Relaxed structures: Sc2GeSi

Biaxial strain was applied to Sc2GeSi in the (001) plane. Positive strain is tensile. Indices refer to the conventional cell of the ordered crystal (Amm2). The atoms and the rest of the lattice relaxed, so that the only stress is the imposed one.

Sc2GeSi (Amm2), relaxed in PBEsol (GPAW):
{"group": "Amm2", "cell": {"a": 3.687, "b": 3.964, "c": 9.913}, "sites": [["Ge", "2a", 0, 0, 0.5853], ["Sc", "2a", 0, 0, 0.8625], ["Sc", "2b", 0.5, 0, 0.1385], ["Si", "2b", 0.5, 0, 0.4137]]}

Sc2GeSi (Amm2), -0.5% biaxial strain in the (001) plane, relaxed in PBEsol (GPAW):
{"group": "Amm2", "cell": {"a": 3.668, "b": 3.945, "c": 9.928}, "sites": [["Ge", "2a", 0, 0, 0.5852], ["Sc", "2a", 0, 0, 0.8622], ["Sc", "2b", 0.5, 0, 0.1389], ["Si", "2b", 0.5, 0, 0.4138]]}

Sc2GeSi (Amm2), +0.5% biaxial strain in the (001) plane, relaxed in PBEsol (GPAW):
{"group": "Amm2", "cell": {"a": 3.705, "b": 3.984, "c": 9.898}, "sites": [["Ge", "2a", 0, 0, 0.5855], ["Sc", "2a", 0, 0, 0.8629], ["Sc", "2b", 0.5, 0, 0.1381], ["Si", "2b", 0.5, 0, 0.4136]]}

Sc2GeSi (Amm2), +1% biaxial strain in the (001) plane, relaxed in PBEsol (GPAW):
{"group": "Amm2", "cell": {"a": 3.724, "b": 4.004, "c": 9.883}, "sites": [["Ge", "2a", 0, 0, 0.5856], ["Sc", "2a", 0, 0, 0.8632], ["Sc", "2b", 0.5, 0, 0.1377], ["Si", "2b", 0.5, 0, 0.4136]]}

Sc2GeSi (Amm2), +1% biaxial strain in the (001) plane, other dimensions held, relaxed in PBEsol (GPAW):
{"group": "Amm2", "cell": {"a": 3.724, "b": 4.004, "c": 9.913}, "sites": [["Ge", "2a", 0, 0, 0.5855], ["Sc", "2a", 0, 0, 0.8631], ["Sc", "2b", 0.5, 0, 0.1378], ["Si", "2b", 0.5, 0, 0.4136]]}
